Relaxed structures: CdZn3Te4

One point defect at a time was put into CdZn3Te4: Zn vacancy (site 1 of 3); Cd-on-Zn antisite (site 2 of 3); Zn-on-Cd antisite. The perfect cell has 32 atoms. Its lattice was held, and the atoms relaxed.

CdZn3Te4 (P1), relaxed in r2SCAN:
32
Lattice="-7.3002 -6.5877 -0.0078 -5.9809 2.1959 -7.5285 1.3193 -8.7836 -7.5207" pbc="T T T"
Zn -6.689 -8.783 -14.156
Te -11.374 -10.98 -13.775
Cd -10.607 -8.783 -12.219
Cd -3.307 -6.587 -12.212
Te -7.83 -8.784 -11.735
Zn -7.289 -10.979 -10.31
Zn -7.289 -6.588 -10.31
Te -4.692 -10.98 -9.773
Te -4.692 -6.588 -9.773
Te -4.692 -2.196 -9.773
Zn -3.992 -8.784 -8.468
Zn -11.292 -6.588 -8.476
Zn -3.992 -4.392 -8.468
Te -8.677 -10.98 -8.014
Te -1.377 -8.784 -8.006
Te -8.677 -6.588 -8.014
Te -8.677 -2.196 -8.014
Zn -8.008 -8.783 -6.635
Zn -0.708 -6.588 -6.627
Zn -8.008 -4.392 -6.635
Te -5.393 -8.784 -6.246
Te -5.393 -4.392 -6.246
Te -5.393 0 -6.246
Cd -4.627 -6.587 -4.691
Cd -4.627 -2.196 -4.691
Te -1.849 -6.588 -4.206
Te -9.149 -4.392 -4.214
Te -1.849 -2.196 -4.206
Zn -8.608 -6.588 -2.789
Zn -1.308 -4.392 -2.781
Te -6.011 -6.588 -2.252
Zn -5.311 -4.392 -0.947

CdZn3Te4 (P1), relaxed in PBEsol:
32
Lattice="-7.2365 -6.5344 -0.006 -5.9269 2.1781 -7.4592 1.3096 -8.7125 -7.4533" pbc="T T T"
Zn -6.628 -8.712 -14.026
Te -11.269 -10.891 -13.645
Cd -10.512 -8.712 -12.106
Cd -3.276 -6.534 -12.1
Te -7.761 -8.713 -11.628
Zn -7.226 -10.891 -10.217
Zn -7.226 -6.534 -10.217
Te -4.649 -10.891 -9.685
Te -4.649 -6.535 -9.685
Te -4.649 -2.178 -9.685
Zn -3.952 -8.713 -8.392
Zn -11.189 -6.535 -8.398
Zn -3.952 -4.356 -8.392
Te -8.597 -10.891 -7.939
Te -1.36 -8.712 -7.933
Te -8.597 -6.534 -7.939
Te -8.597 -2.178 -7.939
Zn -7.937 -8.712 -6.572
Zn -0.701 -6.534 -6.566
Zn -7.937 -4.356 -6.572
Te -5.342 -8.712 -6.186
Te -5.342 -4.356 -6.186
Te -5.342 0 -6.186
Cd -4.586 -6.534 -4.647
Cd -4.586 -2.178 -4.647
Te -1.834 -6.535 -4.169
Te -9.071 -4.356 -4.175
Te -1.834 -2.178 -4.169
Zn -8.536 -6.534 -2.763
Zn -1.299 -4.356 -2.757
Te -5.959 -6.535 -2.232
Zn -5.262 -4.356 -0.939

A neutral Zn vacancy (site 1 of 3) in CdZn3Te4 (P1), 32-atom cell, relaxed in r2SCAN:
31
Lattice="-7.3002 -6.5877 -0.0078 -5.9809 2.1959 -7.5285 1.3193 -8.7836 -7.5207" pbc="T T T"
Zn -6.715 -8.834 -14.174
Te -11.39 -10.961 -13.772
Cd -3.31 -6.582 -12.211
Cd -10.649 -8.782 -12.133
Te -7.85 -8.783 -11.732
Zn -7.298 -6.535 -10.362
Zn -7.295 -10.976 -10.292
Te -4.684 -10.993 -9.782
Te -4.693 -6.575 -9.763
Te -4.863 -2.194 -9.786
Zn -3.984 -8.793 -8.471
Zn -11.295 -6.653 -8.526
Zn -4.003 -4.314 -8.496
Te -8.68 -10.968 -7.997
Te -1.368 -8.803 -8.025
Te -8.671 -6.575 -8.031
Te -8.644 -2.201 -8.046
Zn -8.022 -4.352 -6.652
Zn -8.05 -8.745 -6.582
Zn -0.763 -6.617 -6.595
Te -5.397 0 -6.259
Te -5.401 -8.79 -6.243
Te -5.383 -4.405 -6.236
Cd -4.524 -6.609 -4.68
Cd -4.544 -2.187 -4.703
Te -1.785 -6.503 -4.162
Te -9.148 -4.391 -4.215
Te -1.81 -2.268 -4.167
Zn -8.608 -6.642 -2.85
Te -6.001 -6.591 -2.255
Zn -5.25 -4.4 -0.93

A neutral Zn vacancy (site 1 of 3) in CdZn3Te4 (P1), 32-atom cell, relaxed in PBEsol:
31
Lattice="-7.2365 -6.5344 -0.006 -5.9269 2.1781 -7.4592 1.3096 -8.7125 -7.4533" pbc="T T T"
Zn -6.653 -8.771 -14.048
Cd -3.284 -6.525 -12.101
Cd -10.563 -8.712 -12.005
Te -7.787 -8.709 -11.629
Zn -7.242 -6.473 -10.275
Zn -7.232 -10.887 -10.202
Te -4.638 -10.907 -9.695
Te -4.656 -6.519 -9.673
Te -4.888 -2.176 -9.711
Zn -11.2 -6.61 -8.458
Zn -3.942 -8.722 -8.393
Zn -3.971 -4.265 -8.43
Te -8.598 -6.528 -7.956
Te -8.529 -2.185 -8.022
Te -8.606 -10.873 -7.923
Te -1.346 -8.727 -7.947
Zn -7.953 -4.314 -6.598
Zn -7.982 -8.675 -6.506
Zn -0.759 -6.554 -6.525
Te -5.356 -13.044 -6.188
Te -5.35 -8.717 -6.177
Te -5.331 -4.373 -6.177
Te -5.342 -0.006 -6.198
Cd -4.489 -2.174 -4.658
Cd -4.467 -6.557 -4.631
Te -9.07 -4.359 -4.18
Te -1.752 -6.4 -4.093
Te -1.778 -2.3 -4.094
Zn -8.538 -6.596 -2.828
Te -5.947 -6.54 -2.236
Zn -5.185 -4.367 -0.924

A neutral Cd-on-Zn antisite (site 2 of 3) in CdZn3Te4 (P1), 32-atom cell, relaxed in r2SCAN:
32
Lattice="-7.3002 -6.5877 -0.0078 -5.9809 2.1959 -7.5285 1.3193 -8.7836 -7.5207" pbc="T T T"
Zn -6.689 -8.763 -14.159
Te -11.369 -10.981 -13.778
Cd -10.615 -8.784 -12.221
Cd -3.343 -6.59 -12.202
Te -7.837 -8.801 -11.757
Zn -7.296 -10.956 -10.285
Zn -7.285 -6.618 -10.34
Te -4.704 -10.957 -9.786
Te -4.707 -6.591 -9.758
Te -4.712 -2.218 -9.785
Zn -3.992 -8.782 -8.461
Zn -11.326 -6.612 -8.495
Zn -3.962 -4.396 -8.481
Te -8.716 -6.701 -8.096
Te -8.71 -2.084 -8.101
Te -8.662 -10.989 -8
Te -1.384 -8.774 -7.983
Zn -8.006 -8.803 -6.637
Zn -0.701 -6.589 -6.621
Cd -8.014 -4.392 -6.639
Te -5.397 -0.001 -6.251
Te -5.395 -8.784 -6.244
Te -5.248 -4.389 -6.209
Cd -4.603 -6.618 -4.669
Cd -4.592 -2.161 -4.671
Te -1.832 -6.603 -4.203
Te -1.821 -2.164 -4.211
Te -9.215 -4.391 -4.088
Zn -1.312 -4.38 -2.827
Zn -8.601 -6.593 -2.742
Te -6.005 -6.586 -2.244
Zn -5.338 -4.367 -0.967

A neutral Cd-on-Zn antisite (site 2 of 3) in CdZn3Te4 (P1), 32-atom cell, relaxed in PBEsol:
32
Lattice="-7.2365 -6.5344 -0.006 -5.9269 2.1781 -7.4592 1.3096 -8.7125 -7.4533" pbc="T T T"
Zn -6.627 -8.694 -14.027
Te -11.265 -10.892 -13.648
Cd -10.521 -8.712 -12.108
Cd -3.311 -6.537 -12.09
Te -7.77 -8.729 -11.649
Zn -7.232 -10.866 -10.193
Zn -7.222 -6.563 -10.246
Te -4.66 -10.869 -9.698
Te -4.664 -6.538 -9.67
Te -4.669 -2.199 -9.697
Zn -3.951 -8.711 -8.386
Zn -11.222 -6.556 -8.416
Zn -3.923 -4.36 -8.407
Te -8.635 -6.644 -8.018
Te -8.629 -2.07 -8.024
Te -8.582 -10.899 -7.926
Te -1.366 -8.703 -7.911
Zn -7.935 -8.73 -6.573
Zn -0.694 -6.535 -6.561
Cd -7.942 -4.356 -6.576
Te -5.345 -8.713 -6.185
Te -5.201 -4.353 -6.151
Te -5.346 -0.001 -6.19
Cd -4.563 -6.564 -4.627
Cd -4.551 -2.145 -4.628
Te -1.818 -6.55 -4.166
Te -1.806 -2.147 -4.172
Te -9.136 -4.355 -4.052
Zn -1.304 -4.347 -2.803
Zn -8.528 -6.54 -2.717
Te -5.951 -6.533 -2.225
Zn -5.289 -4.332 -0.957

A neutral Zn-on-Cd antisite in CdZn3Te4 (P1), 32-atom cell, relaxed in r2SCAN:
32
Lattice="-7.3002 -6.5877 -0.0078 -5.9809 2.1959 -7.5285 1.3193 -8.7836 -7.5207" pbc="T T T"
Zn -6.648 -8.766 -14.134
Te -11.332 -11.079 -13.686
Cd -10.614 -8.789 -12.221
Zn -3.325 -6.587 -12.225
Te -7.83 -8.786 -11.732
Zn -7.325 -11.006 -10.324
Zn -7.251 -6.587 -10.326
Te -4.619 -6.59 -9.896
Te -4.718 -11.015 -9.772
Te -4.682 -2.177 -9.75
Zn -3.994 -8.783 -8.516
Zn -3.987 -4.415 -8.49
Zn -11.295 -6.555 -8.448
Te -8.667 -10.998 -7.998
Te -1.377 -8.788 -8.006
Te -8.66 -6.583 -8.03
Te -8.661 -2.178 -8
Zn -8.006 -8.781 -6.64
Zn -0.675 -6.609 -6.607
Zn -8.04 -4.39 -6.621
Te -5.383 -8.787 -6.273
Te -5.409 -4.391 -6.261
Te -5.343 0.1 -6.163
Cd -4.631 -6.587 -4.696
Cd -4.634 -2.192 -4.695
Te -1.85 -6.583 -4.201
Te -9.302 -4.393 -4.246
Te -1.85 -2.197 -4.21
Zn -8.641 -6.566 -2.808
Zn -1.298 -4.387 -2.774
Te -6.032 -6.57 -2.259
Zn -5.31 -4.402 -0.903

A neutral Zn-on-Cd antisite in CdZn3Te4 (P1), 32-atom cell, relaxed in PBEsol:
32
Lattice="-7.2365 -6.5344 -0.006 -5.9269 2.1781 -7.4592 1.3096 -8.7125 -7.4533" pbc="T T T"
Zn -6.587 -8.696 -14.005
Te -11.23 -10.987 -13.559
Cd -10.52 -8.718 -12.109
Zn -3.292 -6.534 -12.112
Te -7.762 -8.715 -11.625
Zn -7.26 -10.916 -10.231
Zn -7.189 -6.534 -10.231
Te -4.578 -6.537 -9.805
Te -4.674 -10.924 -9.684
Te -4.639 -2.161 -9.663
Zn -3.955 -8.712 -8.439
Zn -11.192 -6.504 -8.371
Zn -3.948 -4.38 -8.414
Te -8.581 -6.53 -7.955
Te -8.588 -10.908 -7.924
Te -1.362 -8.717 -7.933
Te -8.581 -2.161 -7.925
Zn -7.936 -8.71 -6.577
Zn -7.967 -4.354 -6.558
Zn -0.669 -6.554 -6.549
Te -5.333 -8.715 -6.212
Te -5.358 -4.355 -6.201
Te -5.294 0.098 -6.105
Cd -4.59 -6.534 -4.652
Cd -4.593 -2.174 -4.651
Te -1.835 -6.53 -4.164
Te -9.219 -4.358 -4.205
Te -1.835 -2.179 -4.171
Zn -8.566 -6.512 -2.781
Zn -1.289 -4.352 -2.751
Te -5.978 -6.517 -2.238
Zn -5.261 -4.366 -0.895
